Orthorhombic Al3As2Sb from first principles

Al3As2Sb was modelled from In3As2Sb (Immm; itself made from InAs by substitution) by replacing In by Al.

The geometry is from r2SCAN (our DFT code, 500 eV cutoff) under symmetry constraints. Values from the hybrid HSE06 (our DFT code), PBEsol (our DFT code) and the machine-learned potential MACE-MPA-0 follow a separate relaxation.

Computing times, on virtual CPUs of a shared AMD EPYC server
Method | k-points | One run
r2SCAN (our DFT code) | 10×10×10 | 83 s on 1 CPU
r2SCAN (VASP) | 10×10×10 | not given
PBEsol (our DFT code) | 10×10×10 | 60 s on 1 CPU
SCAN+rVV10 (VASP) | 10×10×10 | not given
r2SCAN+SOC (our DFT code) | 10×10×10 | 91 s on 2 CPUs
HSE06 (our DFT code) | 8×8×8 | 50 s on 6 CPUs
MACE-MPA-0 | n/a | under 1 s on 1 CPU
One run is the wall time to compute the 6-atom cell from scratch, at fixed geometry with those k-points, plus any analysis of its bands, orbitals and charges, which differs between methods.

HSE06 tends to make a metal's bands too wide and its moments too large, so a GGA is often nearer to measurement. The density of states is a broadened average over interpolated bands, and can be 20% or more from the value at the Fermi level itself.

Property | r2SCAN | HSE06 | PBEsol | MACE-MPA-0
Formation energy (eV/atom) | −0.153 | −0.172 | −0.140 | −0.121
Volume per atom (Å³) | 19.98 | 19.81 | 19.73 | 20.06
Bulk modulus (GPa) | n/a | 81 | 79 | 69
Density of states at E_F (states/eV per atom) | 0.28 | 0.23 | 0.33 | n/a
Shear modulus (GPa) | n/a | 41 | 36 | 35
Debye temperature from elasticity (K) | n/a | 354 | 331 | 329
Highest phonon at Γ (cm⁻¹) | n/a | 295 | 293 | 269

It has no band gap in r2SCAN. It has none in HSE06 either.

At 0 K, PBEsol finds no imaginary vibration at the zone centre, though HSE06 finds it unstable, with imaginary vibration at the zone centre (down to 56i cm⁻¹).

The crystal is orthorhombic (Immm). Its primitive cell in fractional coordinates:
a, b, c = 3.724, 5.457, 6.762 Å; α, β, γ = 113.8°, 105.98°, 90°
As 0.8373 0.8373 0.6745
As 0.1627 0.1627 0.3255
Al 0.8102 0.3102 0.6204
Al 0.1898 0.6898 0.3796
Al 0.5 0 0
Sb 0.5 0.5 0